Relaxed structures: Ag2InGaS4

In Ag2InGaS4, every In atom was replaced by Al, Sc, Tl or Bi. Each began in the structure of Ag2InGaS4, and the atoms and the lattice relaxed within its symmetry.

Ag2InGaS4 (I-42m), relaxed in PBEsol (VASP):
{"group": "I-42m", "cell": {"a": 5.495, "c": 11.823}, "sites": [["Ag", "4d", 0, 0.5, 0.25], ["Ga", "2b", 0, 0, 0.5], ["In", "2a", 0, 0, 0], ["S", "8i", 0.2348, 0.2348, 0.6179]]}

Ag2InGaS4 (I-42m), relaxed in HSE06 (VASP):
{"group": "I-42m", "cell": {"a": 5.51, "c": 12.196}, "sites": [["Ag", "4d", 0, 0.5, 0.25], ["Ga", "2b", 0, 0, 0.5], ["In", "2a", 0, 0, 0], ["S", "8i", 0.2352, 0.2352, 0.6136]]}

Ag2AlGaS4 (I-42m), relaxed in PBEsol (VASP):
{"group": "I-42m", "cell": {"a": 5.28, "c": 11.921}, "sites": [["Ag", "4d", 0, 0.5, 0.25], ["Al", "2a", 0, 0, 0], ["Ga", "2b", 0, 0, 0.5], ["S", "8i", 0.2482, 0.2482, 0.1109]]}

Ag2AlGaS4 (I-42m), relaxed in HSE06 (VASP):
{"group": "I-42m", "cell": {"a": 5.289, "c": 12.268}, "sites": [["Ag", "4d", 0, 0.5, 0.25], ["Al", "2a", 0, 0, 0], ["Ga", "2b", 0, 0, 0.5], ["S", "8i", 0.2476, 0.2476, 0.1072]]}

Ag2ScGaS4 (I-42m), relaxed in PBEsol (VASP):
{"group": "I-42m", "cell": {"a": 5.611, "c": 11.2}, "sites": [["Ag", "4d", 0, 0.5, 0.25], ["Ga", "2b", 0, 0, 0.5], ["S", "8i", 0.237, 0.237, 0.6159], ["Sc", "2a", 0, 0, 0]]}

Ag2ScGaS4 (I-42m), relaxed in HSE06 (VASP):
{"group": "I-42m", "cell": {"a": 5.611, "c": 11.708}, "sites": [["Ag", "4d", 0, 0.5, 0.25], ["Ga", "2b", 0, 0, 0.5], ["S", "8i", 0.2367, 0.2367, 0.6122], ["Sc", "2a", 0, 0, 0]]}

Ag2BiGaS4 (I-42m), unstable to distortion according to a learned potential, relaxed in r2SCAN (VASP):
{"group": "I-42m", "cell": {"a": 5.835, "c": 11.539}, "sites": [["Ag", "4d", 0, 0.5, 0.25], ["Bi", "2a", 0, 0, 0], ["Ga", "2b", 0, 0, 0.5], ["S", "8i", 0.2182, 0.2182, 0.6227]]}

Ag2BiGaS4 (I-42m), unstable to distortion according to a learned potential, relaxed in PBEsol (VASP):
{"group": "I-42m", "cell": {"a": 5.807, "c": 11.276}, "sites": [["Ag", "4d", 0, 0.5, 0.25], ["Bi", "2a", 0, 0, 0], ["Ga", "2b", 0, 0, 0.5], ["S", "8i", 0.2187, 0.2187, 0.6258]]}

Ag2BiGaS4 (I-42m), unstable to distortion according to a learned potential, relaxed in HSE06 (VASP):
{"group": "I-42m", "cell": {"a": 5.828, "c": 11.691}, "sites": [["Ag", "4d", 0, 0.5, 0.25], ["Bi", "2a", 0, 0, 0], ["Ga", "2b", 0, 0, 0.5], ["S", "8i", 0.2193, 0.2193, 0.6209]]}

Ag2BiGaS4 (I-42m), held on the lattice of Ag2InGaS4, relaxed in PBEsol (VASP):
{"group": "I-42m", "cell": {"a": 5.495, "c": 11.825}, "sites": [["Ag", "4d", 0, 0.5, 0.25], ["Bi", "2a", 0, 0, 0], ["Ga", "2b", 0, 0, 0.5], ["S", "8i", 0.2171, 0.2171, 0.626]]}

Ag2BiGaS4 (I-42m), held on the lattice of Ag2InGaS4, relaxed in HSE06 (VASP):
{"group": "I-42m", "cell": {"a": 5.51, "c": 12.196}, "sites": [["Ag", "4d", 0, 0.5, 0.25], ["Bi", "2a", 0, 0, 0], ["Ga", "2b", 0, 0, 0.5], ["S", "8i", 0.2178, 0.2178, 0.6219]]}
